Relaxed structures: Ga2S2Te

Biaxial strain was applied to Ga2S2Te in the (001) plane. Positive strain is tensile. Indices refer to the conventional cell of the ordered crystal (I41md). The atoms and the rest of the lattice relaxed, so that the only stress is the imposed one.

Ga2S2Te (I41md), -1.2% biaxial strain in the (001) plane, relaxed in PBEsol (GPAW):
{"group": "I4_1md", "cell": {"a": 6.993, "c": 10.223}, "sites": [["Ga", "8b", 0, 0.224, 0.911], ["S", "8b", 0, 0.2518, 0.1361], ["Te", "4a", 0, 0, 0.4973]]}

Ga2S2Te (I41md), -2.4% biaxial strain in the (001) plane, relaxed in PBEsol (GPAW):
{"group": "I4_1md", "cell": {"a": 6.908, "c": 10.289}, "sites": [["Ga", "8b", 0, 0.2249, 0.9118], ["S", "8b", 0, 0.2484, 0.1356], ["Te", "4a", 0, 0, 0.4968]]}

Ga2S2Te (I41md), -3.6% biaxial strain in the (001) plane, relaxed in PBEsol (GPAW):
{"group": "I4_1md", "cell": {"a": 6.823, "c": 10.356}, "sites": [["Ga", "8b", 0, 0.226, 0.9126], ["S", "8b", 0, 0.2451, 0.135], ["Te", "4a", 0, 0, 0.4963]]}

Ga2S2Te (I41md), -3.6% biaxial strain in the (001) plane, other dimensions held, relaxed in PBEsol (GPAW):
{"group": "I4_1md", "cell": {"a": 6.823, "c": 10.156}, "sites": [["Ga", "8b", 0, 0.2259, 0.9119], ["S", "8b", 0, 0.2451, 0.1378], ["Te", "4a", 0, 0, 0.4922]]}
